CaMg4Hf (P-6m2)

The starting structure is that of Mg2Er (P6_3/mmc), with Er replaced by equal parts of Ca and Hf in one ordered arrangement.

The geometry is from PBE (VASP, 450 eV cutoff) under symmetry constraints. Values from the machine-learned potential MACE-MPA-0 follow a separate relaxation.

Computing times, on virtual CPUs of a shared server
Method | k-points | One run
PBE (VASP) | 6×6×3 | 2.1 min on 1 CPU
TPSS (VASP) | 6×6×3 | 14 min on 2 CPUs
MACE-MPA-0 | n/a | under 1 s on 1 CPU
One run is the wall time to compute the 12-atom cell from scratch, at fixed geometry with those k-points, plus any analysis of its bands, orbitals and charges, which differs between methods.

The density of states is a broadened average over interpolated bands, and can be 20% or more from the value at the Fermi level itself. The k-mesh alone can make changes of about 3% in the density of states, so its trend here is hardly resolved.

The crystal is hexagonal (P-6m2). Its primitive cell in POSCAR format:
CaMg4Hf
1.0
2.9935 5.1848 0
-5.9869 0 0
0 0 9.5346
Mg Ca Hf
8 2 2
Direct
0.6709 0.8354 0.5
0.5066 0.0132 0
0.5066 0.4934 0
0.1646 0.8354 0.5
0.3333 0.6667 0.7491
0.3333 0.6667 0.2509
0.9868 0.4934 0
0.1646 0.3291 0.5
0 0 0.1954
0 0 0.8046
0.6667 0.3333 0.6587
0.6667 0.3333 0.3413

Method | Formation energy (eV/atom) | Bulk modulus (GPa) | Density of states within 0.4 eV of E_F (states/eV per atom)
PBE | 0.125 | n/a | 0.96
MACE-MPA-0 | 0.105 | 39 | n/a

At 0 K, PBE finds no imaginary vibration at the zone centre. In PBE it is unstable against its elements.